Relaxed structures: Sr2ScNbO6

In Sr2ScNbO6, every Nb atom was replaced by Ta or Bi. Each began in the structure of Sr2ScNbO6, and the atoms and the lattice relaxed within its symmetry.

Sr2ScBiO6 (P4/mmm), held on the lattice of Sr2ScNbO6, relaxed in PBE (VASP):
{"group": "P4/mmm", "cell": {"a": 4.075, "c": 8.204}, "sites": [["Bi", "1c", 0.5, 0.5, 0], ["O", "2e", 0, 0.5, 0.5], ["O", "2f", 0, 0.5, 0], ["O", "2h", 0.5, 0.5, 0.2472], ["Sc", "1d", 0.5, 0.5, 0.5], ["Sr", "2g", 0, 0, 0.2832]]}
